Relaxed structures: BiTeO4

One point defect at a time was put into BiTeO4: O vacancy (site 3 of 8); Te-on-Bi antisite (8-fold site). The perfect cell has 24 atoms. Its lattice was held, and the atoms relaxed.

A neutral O vacancy (site 3 of 8) in BiTeO4 (Cc), 24-atom cell, relaxed in r2SCAN:
23
Lattice="0 -5.6106 0 -6.4207 2.8053 -0.0038 -2.1173 2.8053 -9.3467" pbc="T T T"
O -3.584 1.312 -8.73
Bi -5.917 3.141 -8.389
O -4.052 -1.439 -8.294
O -6.951 -0.551 -7.835
Te -3.127 -0.073 -7.186
O -4.673 0.63 -6.376
O -6.042 3.374 -6.146
Te -6.789 -0.49 -5.872
O -2.889 -1.32 -5.653
O -2.134 1.523 -5.655
Bi -4.202 2.534 -4.663
Bi -1.743 -0.33 -3.912
O -5.674 -1.229 -3.832
O -6.045 1.45 -3.418
O -2.553 -2.288 -3.244
O -3.626 0.63 -3.222
Te -5.28 0.023 -2.438
O -0.601 -3.277 -1.571
O -1.666 -0.556 -1.611
Te -2.326 -2.338 -1.293
O -4.474 -1.311 -1.325
O -5.022 1.235 -0.891
Bi -6.441 2.833 -0.197

A neutral O vacancy (site 3 of 8) in BiTeO4 (Cc), 24-atom cell, relaxed in PBEsol:
23
Lattice="0 -5.6043 0 -6.4064 2.8022 0.0254 -2.0701 2.8022 -9.3003" pbc="T T T"
O -3.632 1.398 -8.621
Bi -5.876 3.129 -8.372
O -4.014 -1.409 -8.309
O -6.899 -0.526 -7.778
Te -3.079 -0.041 -7.131
O -4.683 0.548 -6.271
O -6.022 3.325 -6.088
Te -6.721 -0.502 -5.818
O -2.778 -1.359 -5.659
O -2.158 1.481 -5.678
Bi -4.165 2.503 -4.639
Bi -1.692 -0.334 -3.904
O -5.637 -1.276 -3.76
O -6.028 1.413 -3.456
O -2.532 -2.286 -3.227
O -3.592 0.646 -3.192
Te -5.248 0.029 -2.397
O -1.619 -0.553 -1.606
O -0.564 -3.282 -1.514
Te -2.337 -2.322 -1.26
O -4.397 -1.28 -1.232
O -4.991 1.286 -0.88
Bi -0.064 -5.513 -0.148

A neutral Te-on-Bi antisite (8-fold site) in BiTeO4 (Cc), 24-atom cell, relaxed in r2SCAN:
24
Lattice="0 -5.6106 0 -6.4207 2.8053 -0.0038 -2.1173 2.8053 -9.3467" pbc="T T T"
Te -2.14 2.637 -9.322
Bi -6.009 3.106 -8.524
O -3.284 1.389 -8.354
O -3.922 -1.287 -8.156
O -6.941 -0.527 -7.933
O -7.82 2.182 -7.822
Te -3.032 -0.079 -7.041
O -4.843 0.546 -6.349
O -5.892 3.435 -6.283
Te -6.53 -0.42 -5.961
O -2.304 1.272 -5.856
O -2.81 -1.261 -5.566
Bi -4.262 2.531 -4.723
O -5.594 -1.236 -4.036
Bi -1.749 -0.182 -3.823
O -6.12 1.427 -3.671
O -2.674 -2.157 -3.252
O -3.648 0.761 -3.134
Te -5.383 -0.016 -2.527
O -0.807 -3.41 -1.788
Te -2.483 -2.427 -1.378
O -1.549 -0.702 -1.378
O -4.335 -1.318 -1.278
O -5.277 1.346 -0.812

A neutral Te-on-Bi antisite (8-fold site) in BiTeO4 (Cc), 24-atom cell, relaxed in PBEsol:
24
Lattice="0 -5.6043 0 -6.4064 2.8022 0.0254 -2.0701 2.8022 -9.3003" pbc="T T T"
Te -2.062 2.707 -9.267
O -3.249 1.388 -8.396
Bi -5.938 3.082 -8.449
O -3.87 -1.353 -8.191
O -6.913 -0.549 -7.889
O -7.763 2.108 -7.776
Te -3.003 -0.104 -7.018
O -4.826 0.542 -6.298
O -5.851 3.431 -6.214
Te -6.555 -0.424 -5.858
O -2.207 1.297 -5.807
O -2.76 -1.312 -5.522
Bi -4.225 2.519 -4.695
O -5.636 -1.258 -3.939
Bi -1.715 -0.195 -3.795
O -6.119 1.405 -3.63
O -2.641 -2.186 -3.211
O -3.645 0.747 -3.104
Te -5.357 0.013 -2.456
O -0.73 -3.355 -1.689
O -1.56 -0.619 -1.414
Te -2.425 -2.369 -1.316
O -4.387 -1.279 -1.257
O -5.207 1.366 -0.852
